Ti2TaMoCo8 (P3m1)

Ti2TaMoCo8 was derived from TiWCo4 (P-6m2; itself made from NbCo2 by substitution) by replacing 50% of the W by Ta in an ordered pattern, then replacing W by Mo.

We optimised the atoms and lattice with plane-wave PBE in GPAW, keeping the symmetry. For comparison we relaxed it with the machine-learned potential PET-OMat-S.

Computing times, on virtual CPUs of a shared server
Method | k-points | One run
PBE (GPAW) | 8×8×5 | 14 min on 8 CPUs
PET-OMat-S | n/a | under 1 s on 1 CPU
One run is the wall time to compute the 12-atom cell from scratch, at fixed geometry with those k-points, plus any analysis of its bands, orbitals and charges, which differs between methods.

The density of states is a broadened average over interpolated bands, and can be 20% or more from the value at the Fermi level itself. The spins were started parallel, and another order may lie lower.

{"space_group": "P3m1 (No. 156)", "abc_angstrom": [4.732, 4.732, 7.654], "angles": [90, 90, 120], "sites": [["Ti", "1b", 0.3333, 0.6667, 0.3179], ["Ti", "1b", 0.3333, 0.6667, 0.6939], ["Co", "1c", 0.6667, 0.3333, 0.2507], ["Co", "1c", 0.6667, 0.3333, 0.7491], ["Co", "3d", 0.0059, 0.5029, 0.0003], ["Co", "3d", 0.327, 0.1635, 0.4999], ["Ta", "1a", 0, 0, 0.1774], ["Mo", "1a", 0, 0, 0.8105]]}

Property | PBE | PET-OMat-S
Formation energy (eV/atom) | −0.197 | −0.200
Spin moment per atom (μB) | 0.41 | n/a
Volume per atom (Å³) | 12.37 | 12.24
Bulk modulus (GPa) | n/a | 185
Density of states within 0.4 eV of E_F (states/eV per atom) | 1.51 | n/a

It has no band gap in PBE, and the states at the Fermi level are mainly Co d. Local-orbital LDA in the program SIESTA disagrees on the spin moment per atom, giving 0.22 μB.

At 0 K, PET-OMat-S finds no imaginary vibration in a supercell of 48 atoms.